Computed properties of PbSi4Ge5 (Cm)

This crystal was built from SnSi4Ge5 (Cm; itself made from Si by substitution) by replacing Sn by Pb.

How was it computed?
Structure relaxed by PBEsol in the program VASP. Relaxed separately: the machine-learned potential PET-OMat-S.

Computing times, on virtual CPUs of a shared server
Method | k-points | One run
PBEsol (VASP) | 9×6×9 | 5.2 min on 12 CPUs
PET-OMat-S | n/a | under 1 s on 1 CPU
One run is the wall time to compute the 10-atom cell from scratch, at fixed geometry with those k-points, plus any analysis of its bands, orbitals and charges, which differs between methods.

The density of states is a broadened average over interpolated bands, and can be 20% or more from the value at the Fermi level itself. The orbitals' densities at the program's own Fermi level add up to more than the PBEsol density of states. Two such values in three are over 10% too low, and some by half.

What does the calculation predict?
Method | Formation energy (eV/atom) | Volume per atom (Å³) | Bulk modulus (GPa) | Density of states at E_F (states/eV per atom)
PBEsol | 0.108 | 22.95 | n/a | 0.07
PET-OMat-S | 0.113 | 23.83 | 61 | n/a

It has no band gap in PBEsol.

What is known of its stability?
At 0 K, PET-OMat-S finds no imaginary vibration in a supercell of 80 atoms. In PBEsol it is unstable against its elements.

Where are the atoms?
{"space_group": "Cm (No. 8)", "abc_angstrom": [20.906, 4.004, 5.695], "angles": [90, 105.66, 90], "sites": [["Si", "2a", 0.1027, 0, 0.3384], ["Si", "2a", 0.1948, 0, 0.6885], ["Si", "2a", 0.6052, 0, 0.1097], ["Si", "2a", 0.2876, 0, 0.5309], ["Ge", "2a", 0.6982, 0, 0.9335], ["Ge", "2a", 0.794, 0, 0.3005], ["Ge", "2a", 0.5115, 0, 0.7569], ["Ge", "2a", 0.9003, 0, 0.1964], ["Ge", "2a", 0.0078, 0, 0.5041], ["Pb", "2a", 0.3978, 0, 0.8911]]}